Monoclinic IrCuO3 from first principles

This crystal was derived from CoCuO3 (C2/m) by replacing Co by Ir.

How was it computed?
r2SCAN: meta-GGA DFT (VASP), gave the structure

Computing times, on virtual CPUs of a shared Intel Xeon server
Method | k-points | One run
r2SCAN (VASP) | 9×9×7 | not given
r2SCAN (GPAW) | 9×9×7 | 12 min on 8 CPUs
TASK (VASP) | 9×9×7 | not given
HSE06 (VASP) | 5×5×4 | not given
PBEsol+DMFT (w2dynamics) | 8×8×6 | not given
One run is the wall time to compute the 10-atom cell from scratch, at fixed geometry with those k-points, plus any analysis of its bands, orbitals and charges, which differs between methods. DMFT's k-points and times are for primitive cells, which can have fewer atoms, and one run covers its bands and all the iterations of its loop.

The density of states is a broadened average over interpolated bands, and can be 20% or more from the value at the Fermi level itself. A review of the runs doubts the density of states, as the average over energy may be far from the value at the Fermi level itself, and can even change the other way.

Where are the atoms?
data_IrCuO3
_symmetry_space_group_name_H-M 'C2/m'
_symmetry_Int_Tables_number 12
_cell_length_a 5.341
_cell_length_b 8.349
_cell_length_c 5.674
_cell_angle_alpha 90
_cell_angle_beta 116.37
_cell_angle_gamma 90
loop_
_atom_site_label
_atom_site_fract_x
_atom_site_fract_y
_atom_site_fract_z
O1 0.2295 0 0.736
O2 0.2704 0.1749 0.1997
Ir1 0 0.343 0
Cu1 0.1968 0 0.3785

What does the calculation predict?
Property | r2SCAN
Formation energy (eV/atom) | −0.727
Volume per atom (Å³) | 11.33
Density of states at E_F (states/eV per atom) | 0.70

It has no band gap in r2SCAN, and the states at the Fermi level are mainly Cu d, Ir d and O p. The machine-learned potential CHGNet 0.3.0 has no result, as it relaxes the crystal to another structure. Dynamical mean-field theory (PBEsol+DMFT in w2dynamics; U = 9.4 eV and J = 0.98 eV on Cu d; a static U of 8 eV on O p) describes the paramagnet at 600 K. Such results depend on U and J, and some true Mott insulators stay metals. The paramagnet is a metal whose quasiparticles are damped, so its mass enhancement is rough. It has a mass enhancement of 1.4 and unscreened d moments of up to 0.9 μB.